Monoclinic InAu7O4 from first principles

This crystal was derived from InCu7O4 (C2/m; itself made from Cu2O by substitution) by replacing Cu by Au.

The geometry is from PBE (420 eV cutoff) under symmetry constraints. Single-point runs followed with the hybrid HSE03. Values from r2SCAN follow a separate relaxation.

Computing times, on virtual CPUs of a shared Intel Xeon (Granite Rapids) server
Method | k-points | One run
PBE | 4×4×2 | 68 s on 1 CPU
r2SCAN | 4×4×2 | 29 s on 1 CPU
HSE03 | 2×2×1 | 65 s on 1 CPU
One run is the wall time to compute the 12-atom cell from scratch, at fixed geometry with those k-points, plus any analysis of its bands, orbitals and charges, which differs between methods.

The HSE03 k-mesh misses a band edge, which was reached by a step of 0.55 eV along the PBE bands.

The crystal is monoclinic (C2/m). Its primitive cell in extended XYZ format, in Å:
12
Lattice="3.5479 -3.2951 0.2661 3.5479 3.2951 0.2661 0.7537 0 9.9508" pbc="T T T"
O 1.951 0 3.677
O 5.898 0 6.806
O 2.597 0 8.986
O 5.252 0 1.497
Au 0.377 0 4.975
Au 5.339 -1.67 2.718
Au 5.339 1.67 2.718
Au 3.548 0 0.266
Au 0 0 0
Au 2.511 1.67 7.765
Au 2.511 -1.67 7.765
In 3.925 0 5.242

Property | PBE | HSE03 | r2SCAN
Band gap (eV) | 0.47 | 1.08 | 0.68
Formation energy (eV/atom) | −0.022 | n/a | −0.067
Volume per atom (Å³) | 19.28 | n/a | 18.58
Bulk modulus (GPa) | 66 | n/a | 80
Harmonic-mean electron mass (m_e) | 0.742 | n/a | n/a
Shear modulus (GPa) | 5 | n/a | 5
Debye temperature from elasticity (K) | 88 | n/a | 83

In PBE the gap is indirect; the valence edge is mainly Au d and O p. The machine-learned potential SevenNet-0 has no result, as it relaxes the crystal to another structure.

At 0 K, r2SCAN finds no imaginary vibration at the zone centre.